Relaxed structures: CoWP

Hydrostatic pressure was applied to CoWP. The atoms and the lattice relaxed at each pressure.

CoWP (Pnma), relaxed in LDA (SIESTA):
{"group": "Pnma", "cell": {"a": 5.709, "b": 3.694, "c": 6.647}, "sites": [["Co", "4c", 0.1424, 0.75, 0.931], ["P", "4c", 0.2313, 0.25, 0.1201], ["W", "4c", 0.0306, 0.75, 0.3298]]}

CoWP (Pnma), at 3 GPa, relaxed in PBE (GPAW):
{"group": "Pnma", "cell": {"a": 5.771, "b": 3.742, "c": 6.733}, "sites": [["Co", "4c", 0.1411, 0.75, 0.9308], ["P", "4c", 0.2329, 0.25, 0.121], ["W", "4c", 0.0319, 0.75, 0.3308]]}

CoWP (Pnma), at 3 GPa, relaxed in r2SCAN (VASP):
{"group": "Pnma", "cell": {"a": 5.738, "b": 3.715, "c": 6.666}, "sites": [["Co", "4c", 0.1401, 0.75, 0.9312], ["P", "4c", 0.2317, 0.25, 0.121], ["W", "4c", 0.033, 0.75, 0.3315]]}

CoWP (Pnma), at 3 GPa, relaxed in LDA (SIESTA):
{"group": "Pnma", "cell": {"a": 5.693, "b": 3.68, "c": 6.63}, "sites": [["Co", "4c", 0.1427, 0.75, 0.9312], ["P", "4c", 0.2312, 0.25, 0.1201], ["W", "4c", 0.0303, 0.75, 0.3295]]}

CoWP (Pnma), at 6 GPa, relaxed in PBE (GPAW):
{"group": "Pnma", "cell": {"a": 5.753, "b": 3.727, "c": 6.713}, "sites": [["Co", "4c", 0.1415, 0.75, 0.9311], ["P", "4c", 0.2327, 0.25, 0.1209], ["W", "4c", 0.0316, 0.75, 0.3305]]}

CoWP (Pnma), at 6 GPa, relaxed in r2SCAN (VASP):
{"group": "Pnma", "cell": {"a": 5.721, "b": 3.7, "c": 6.648}, "sites": [["Co", "4c", 0.1404, 0.75, 0.9314], ["P", "4c", 0.2317, 0.25, 0.121], ["W", "4c", 0.0327, 0.75, 0.3311]]}

CoWP (Pnma), at 6 GPa, relaxed in LDA (SIESTA):
{"group": "Pnma", "cell": {"a": 5.676, "b": 3.668, "c": 6.612}, "sites": [["Co", "4c", 0.1429, 0.75, 0.9314], ["P", "4c", 0.2312, 0.25, 0.12], ["W", "4c", 0.0301, 0.75, 0.3292]]}

CoWP (Pnma), at 12 GPa, relaxed in PBE (GPAW):
{"group": "Pnma", "cell": {"a": 5.72, "b": 3.699, "c": 6.675}, "sites": [["Co", "4c", 0.1421, 0.75, 0.9315], ["P", "4c", 0.2325, 0.25, 0.1208], ["W", "4c", 0.0311, 0.75, 0.3299]]}

CoWP (Pnma), at 12 GPa, relaxed in r2SCAN (VASP):
{"group": "Pnma", "cell": {"a": 5.69, "b": 3.673, "c": 6.614}, "sites": [["Co", "4c", 0.141, 0.75, 0.9318], ["P", "4c", 0.2315, 0.25, 0.1208], ["W", "4c", 0.0321, 0.75, 0.3305]]}

CoWP (Pnma), at 12 GPa, relaxed in LDA (SIESTA):
{"group": "Pnma", "cell": {"a": 5.646, "b": 3.644, "c": 6.578}, "sites": [["Co", "4c", 0.1433, 0.75, 0.9317], ["P", "4c", 0.2311, 0.25, 0.12], ["W", "4c", 0.0297, 0.75, 0.3287]]}
